Relaxed structures: YTaO4

The amount of N in YTaO4 was varied, by putting it in place of one O atom (4-fold site) in cells of 24 and 12 atoms. In each cell the atoms and the lattice relaxed.

N substituting for O (4-fold site) in YTaO4 (P2/c), 6.25% N, spin-polarized, relaxed in PBE (Quantum ESPRESSO):
24
Lattice="4.3589 -0.0014 5.457 -5.1149 5.5333 -0.1132 -5.1129 -5.5315 -0.1121" pbc="T T T"
O -7.594 -2.376 -0.154
O -5.216 -3.106 -0.056
O -5.181 2.428 -0.09
O -7.801 0.455 0.351
O -2.61 0.479 0.487
Ta -6.575 1.645 1.119
Y -4.067 4.251 1.247
Y -3.974 -1.274 1.255
Ta -1.448 1.714 1.325
O -5.395 0.456 1.994
O -0.295 0.475 2.154
N -2.701 -3.086 2.588
O -5.553 -2.425 2.596
O -2.842 2.413 2.573
O -0.525 -2.423 2.731
O -3.037 -0.421 3.191
O 2.088 -0.501 3.254
Y -4.458 1.294 3.903
Ta -1.911 -1.673 4.028
Ta -1.845 3.811 3.958
Y 0.732 1.255 4.061
O -5.82 -0.47 4.687
O -0.656 -0.47 4.811
O 1.899 -2.444 5.314

N substituting for O (4-fold site) in YTaO4 (P2/c), 12.5% N, spin-polarized, relaxed in PBE (Quantum ESPRESSO):
12
Lattice="-5.102 0.0035 -0.0881 0.7801 0.0143 -5.402 0.0035 -5.5303 0.0151" pbc="T T T"
O 0.712 -3.055 -5.326
O -1.868 -5.072 -4.9
Ta -0.652 -3.868 -4.124
Y -3.23 -1.266 -4.119
O -4.595 -5.061 -3.327
N -1.93 -3.088 -2.797
O 0.272 -2.418 -2.621
O -2.285 -0.44 -2.169
Y -3.667 -4.251 -1.391
Ta -1.147 -1.688 -1.343
O 0.063 -0.445 -0.539
O -2.481 -2.426 -0.107
